Crystal record: CsMnNiCl6 (P312)

This crystal was built from CsMnVCl6 (P312) by replacing V by Ni.

Structure relaxed by PBEsol in our DFT code. Relaxed separately: the machine-learned potential MACE-MPA-0.

Computing times, on virtual CPUs of a shared AMD EPYC server
Method | k-points | One run
PBEsol (our DFT code) | 6×6×4 | 68 s on 1 CPU
r2SCAN (VASP) | 6×6×4 | not given
v2-sregTM (VASP) | 6×6×4 | not given
MACE-MPA-0 | n/a | under 1 s on 1 CPU
PBEsol+DMFT (w2dynamics) | 6×6×4 | not given
One run is the wall time to compute the 9-atom cell from scratch, at fixed geometry with those k-points, plus any analysis of its bands, orbitals and charges, which differs between methods. DMFT's k-points and times are for primitive cells, which can have fewer atoms, and one run covers its bands and all the iterations of its loop.

A machine-learned potential finds that this structure, once disturbed, distorts and gains at least 7 meV per atom. PBEsol often misses the gap of magnetic compounds like this one. The formation energy's elemental references include antiferromagnetic fcc Mn. The density of states is a broadened average over interpolated bands, and can be 20% or more from the value at the Fermi level itself. Bulk CsMnNiCl6 was computed with parallel spins. At its relaxed geometry under PBEsol, the lower of two antiparallel starts ends within 15 meV per magnetic atom, so the true order is left open.

Trigonal, P312 (No. 149), with a = 6.146 Å, c = 7.746 Å
Cl 6l (0.3726, 0.0012, 0.327)
Ni 1f (2/3, 1/3, 1/2)
Mn 1d (1/3, 2/3, 1/2)
Cs 1a (0, 0, 0)

Property | PBEsol | MACE-MPA-0
Formation energy (eV/atom) | −1.125 | −1.224
Spin moment per atom (μB) | 0.67 | n/a
Volume per atom (Å³) | 28.16 | 31.04
Bulk modulus (GPa) | n/a | 18
Density of states at E_F (states/eV per atom) | 0.54 | n/a

It has no band gap in PBEsol, and the states at the Fermi level are mainly Cl p and Mn d. Local-orbital PBEsol in the program CP2K has no result, as it didn't converge within the allowed steps. r2SCAN-L in the program VASP has no result, as it failed a test of convergence. Dynamical mean-field theory (PBEsol+DMFT in w2dynamics; U = 6.8 eV and J = 0.76 eV on Mn d; U = 8.9 eV and J = 0.93 eV on Ni d; a static U of 4 eV on Cl p) describes the paramagnet at 600 K. Such results depend on U and J, and a gap is typically 0.6 eV off. The paramagnet is an insulator, whose states are 48% Ni and Mn d just below the gap and 59% just above. It has a gap of about 0.5 eV and unscreened d moments of up to 4.0 μB.

At 0 K, MACE-MPA-0 finds no imaginary vibration in a supercell of 72 atoms.